Cd4MgSe4Te (Imm2)

Cd4MgSe4Te was modelled from Hg4ZnSe4Te (Imm2; itself made from HgSe by substitution) by replacing Zn by Mg, then replacing Hg by Cd.

The geometry is from r2SCAN (our DFT code, 500 eV cutoff) under symmetry constraints. Values from the hybrid HSE06 (our DFT code) and PBEsol (our DFT code) follow a separate relaxation.

Computing times, on virtual CPUs of a shared AMD EPYC server
Method | k-points | One run
r2SCAN (our DFT code) | 7×7×7 | 5.9 min on 2 CPUs
PBEsol (our DFT code) | 7×7×7 | 3.3 min on 1 CPU
r2SCAN+rVV10 (our DFT code) | 7×7×7 | 3.9 min on 2 CPUs
mBEEF (VASP) | 7×7×7 | not given
HISS (our DFT code) | 7×7×7 | 4.9 min on 16 CPUs
HSE06 (our DFT code) | 7×7×7 | 2.8 min on 16 CPUs
One run is the wall time to compute the 10-atom cell from scratch, at fixed geometry with those k-points, plus any analysis of its bands, orbitals and charges, which differs between methods.

Spin-orbit coupling is left out of the properties listed below, though the crystal holds Te.

The crystal is orthorhombic (Imm2). Its primitive cell in POSCAR format:
Cd4MgSe4Te
1.0
0 -4.3882 0
-4.3859 0 0
2.193 -2.1941 -15.3977
Mg Se Te Cd
1 4 1 4
Direct
0.1931 0.8069 0.6139
0.9518 0.5482 0.0965
0.3538 0.1462 0.2924
0.148 0.352 0.7041
0.5496 0.9504 0.9007
0.7477 0.7523 0.5046
0.0006 0.9994 0.9989
0.4027 0.5973 0.1946
0.8044 0.1956 0.3912
0.5985 0.4015 0.8031

Mg has 2 Se at 2.60 and 2 Te at 2.77 Å.

Property | Method and value
Band gap (eV) | r2SCAN gives 1.18, HSE06 gives 1.56, PBEsol gives 0.67
Formation energy (eV/atom) | r2SCAN gives −0.834, HSE06 gives −0.834, PBEsol gives −0.631
Volume per atom (Å³) | r2SCAN gives 29.63, HSE06 gives 29.76, PBEsol gives 28.97
Harmonic-mean electron mass (m_e) | r2SCAN gives 0.124, HSE06 gives 0.131
Highest TO phonon at Γ (cm⁻¹) | r2SCAN gives 292, HSE06 gives 293, PBEsol gives 289

In r2SCAN the gap is direct; the valence edge is mainly Te p and Se p; the conduction edge is mainly Cd s and Se s.

At 0 K, r2SCAN finds no imaginary vibration at the zone centre.